Relaxed structures: HfC

The amount of N in HfC was varied, by putting it in place of one C atom (site 1 of 2) in cells of 32 and 8 atoms. In each cell the atoms and the lattice relaxed.

N substituting for C (site 1 of 2) in HfC (P63mc), 6.25% N, spin-polarized, relaxed in PBE (VASP):
{"group": "P3m1", "cell": {"a": 7.319, "c": 10.781}, "sites": [["C", "1b", "1/3", "2/3", 0.7524], ["C", "1c", "2/3", "1/3", 0.0106], ["C", "1c", "2/3", "1/3", 0.5109], ["C", "3d", 0.0006, 0.5003, 0.2544], ["C", "3d", 0.1657, 0.3315, 0.0122], ["C", "3d", 0.1661, 0.3322, 0.5065], ["C", "3d", 0.3323, 0.1662, 0.754], ["Hf", "1a", 0, 0, 0.057], ["Hf", "1b", "1/3", "2/3", 0.5537], ["Hf", "1c", "2/3", "1/3", 0.3069], ["Hf", "1c", "2/3", "1/3", 0.805], ["Hf", "3d", 0.1658, 0.3317, 0.3036], ["Hf", "3d", 0.1668, 0.3336, 0.806], ["Hf", "3d", 0.3334, 0.1667, 0.5559], ["Hf", "3d", 0.5003, 0.0007, 0.0555], ["N", "1a", 0, 0, 0.2515]]}

N substituting for C (site 1 of 2) in HfC (P63mc), 25% N, spin-polarized, relaxed in PBE (VASP):
8
Lattice="1.8306 -3.1708 0 -3.6613 0 0 0 0 -10.5878" pbc="T T T"
Hf 0 0 -8.531
C -1.831 -1.057 -7.992
Hf -1.831 -1.057 -5.853
C 0 0 -5.347
Hf 0 0 -3.176
N 0 -2.114 -2.686
Hf 0 -2.114 -0.592
C 0 0 -0.213
